Relaxed structures: MgCdSTe

Biaxial strain was applied to MgCdSTe in the (0001) plane. Positive strain is tensile. Indices refer to the conventional cell of the ordered crystal (P3m1). The atoms and the rest of the lattice relaxed, so that the only stress is the imposed one.

MgCdSTe (P3m1), relaxed in PBE (GPAW):
{"group": "P3m1", "cell": {"a": 4.383, "c": 7.126}, "sites": [["Cd", "1c", "2/3", "1/3", 0.9776], ["Mg", "1a", 0, 0, 0.5284], ["S", "1a", 0, 0, 0.8725], ["Te", "1c", "2/3", "1/3", 0.3755]]}

MgCdSTe (P3m1), relaxed in PW91 (VASP):
{"group": "P3m1", "cell": {"a": 4.393, "c": 7.132}, "sites": [["Cd", "1c", "2/3", "1/3", 0.9773], ["Mg", "1a", 0, 0, 0.5284], ["S", "1a", 0, 0, 0.8719], ["Te", "1c", "2/3", "1/3", 0.3764]]}

MgCdSTe (P3m1), relaxed in PBE+D3(BJ) (SIESTA):
{"group": "P3m1", "cell": {"a": 4.345, "c": 7.078}, "sites": [["Cd", "1c", "2/3", "1/3", 0.9759], ["Mg", "1a", 0, 0, 0.529], ["S", "1a", 0, 0, 0.8741], ["Te", "1c", "2/3", "1/3", 0.375]]}

MgCdSTe (P3m1), +1% biaxial strain in the (0001) plane, relaxed in PBE (GPAW):
{"group": "P3m1", "cell": {"a": 4.427, "c": 7.069}, "sites": [["Cd", "1c", "2/3", "1/3", 0.9756], ["Mg", "1a", 0, 0, 0.527], ["S", "1a", 0, 0, 0.8739], ["Te", "1c", "2/3", "1/3", 0.3775]]}

MgCdSTe (P3m1), +1% biaxial strain in the (0001) plane, relaxed in PW91 (VASP):
{"group": "P3m1", "cell": {"a": 4.437, "c": 7.074}, "sites": [["Cd", "1c", "2/3", "1/3", 0.9754], ["Mg", "1a", 0, 0, 0.5269], ["S", "1a", 0, 0, 0.8733], ["Te", "1c", "2/3", "1/3", 0.3784]]}

MgCdSTe (P3m1), +1% biaxial strain in the (0001) plane, relaxed in PBE+D3(BJ) (SIESTA):
{"group": "P3m1", "cell": {"a": 4.389, "c": 7.01}, "sites": [["Cd", "1c", "2/3", "1/3", 0.9735], ["Mg", "1a", 0, 0, 0.5273], ["S", "1a", 0, 0, 0.8761], ["Te", "1c", "2/3", "1/3", 0.3772]]}

MgCdSTe (P3m1), +2% biaxial strain in the (0001) plane, relaxed in PBE (GPAW):
{"group": "P3m1", "cell": {"a": 4.471, "c": 7.012}, "sites": [["Cd", "1c", "2/3", "1/3", 0.9737], ["Mg", "1a", 0, 0, 0.5255], ["S", "1a", 0, 0, 0.8753], ["Te", "1c", "2/3", "1/3", 0.3794]]}

MgCdSTe (P3m1), +2% biaxial strain in the (0001) plane, relaxed in PW91 (VASP):
{"group": "P3m1", "cell": {"a": 4.48, "c": 7.016}, "sites": [["Cd", "1c", "2/3", "1/3", 0.9735], ["Mg", "1a", 0, 0, 0.5255], ["S", "1a", 0, 0, 0.8747], ["Te", "1c", "2/3", "1/3", 0.3803]]}

MgCdSTe (P3m1), +2% biaxial strain in the (0001) plane, relaxed in PBE+D3(BJ) (SIESTA):
{"group": "P3m1", "cell": {"a": 4.432, "c": 6.941}, "sites": [["Cd", "1c", "2/3", "1/3", 0.9708], ["Mg", "1a", 0, 0, 0.5257], ["S", "1a", 0, 0, 0.8781], ["Te", "1c", "2/3", "1/3", 0.3794]]}

MgCdSTe (P3m1), +3% biaxial strain in the (0001) plane, relaxed in PBE (GPAW):
{"group": "P3m1", "cell": {"a": 4.515, "c": 6.954}, "sites": [["Cd", "1c", "2/3", "1/3", 0.9719], ["Mg", "1a", 0, 0, 0.5241], ["S", "1a", 0, 0, 0.8767], ["Te", "1c", "2/3", "1/3", 0.3814]]}

MgCdSTe (P3m1), +3% biaxial strain in the (0001) plane, relaxed in PW91 (VASP):
{"group": "P3m1", "cell": {"a": 4.524, "c": 6.957}, "sites": [["Cd", "1c", "2/3", "1/3", 0.9715], ["Mg", "1a", 0, 0, 0.5241], ["S", "1a", 0, 0, 0.8762], ["Te", "1c", "2/3", "1/3", 0.3823]]}

MgCdSTe (P3m1), +3% biaxial strain in the (0001) plane, relaxed in r2SCAN (VASP):
{"group": "P3m1", "cell": {"a": 4.49, "c": 6.889}, "sites": [["Cd", "1c", "2/3", "1/3", 0.9704], ["Mg", "1a", 0, 0, 0.5239], ["S", "1a", 0, 0, 0.8771], ["Te", "1c", "2/3", "1/3", 0.3826]]}

MgCdSTe (P3m1), +3% biaxial strain in the (0001) plane, relaxed in PBE+D3(BJ) (SIESTA):
{"group": "P3m1", "cell": {"a": 4.476, "c": 6.867}, "sites": [["Cd", "1c", "2/3", "1/3", 0.9677], ["Mg", "1a", 0, 0, 0.5242], ["S", "1a", 0, 0, 0.8803], ["Te", "1c", "2/3", "1/3", 0.3818]]}

MgCdSTe (P3m1), +3% biaxial strain in the (0001) plane, other dimensions held, relaxed in PBE (GPAW):
{"group": "P3m1", "cell": {"a": 4.515, "c": 7.126}, "sites": [["Cd", "1c", "2/3", "1/3", 0.9758], ["Mg", "1a", 0, 0, 0.5259], ["S", "1a", 0, 0, 0.8733], ["Te", "1c", "2/3", "1/3", 0.379]]}

MgCdSTe (P3m1), +3% biaxial strain in the (0001) plane, other dimensions held, relaxed in PW91 (VASP):
{"group": "P3m1", "cell": {"a": 4.524, "c": 7.132}, "sites": [["Cd", "1c", "2/3", "1/3", 0.9755], ["Mg", "1a", 0, 0, 0.5259], ["S", "1a", 0, 0, 0.8727], ["Te", "1c", "2/3", "1/3", 0.3799]]}

MgCdSTe (P3m1), +3% biaxial strain in the (0001) plane, other dimensions held, relaxed in PBE+D3(BJ) (SIESTA):
{"group": "P3m1", "cell": {"a": 4.476, "c": 7.077}, "sites": [["Cd", "1c", "2/3", "1/3", 0.9735], ["Mg", "1a", 0, 0, 0.5262], ["S", "1a", 0, 0, 0.8755], ["Te", "1c", "2/3", "1/3", 0.3789]]}
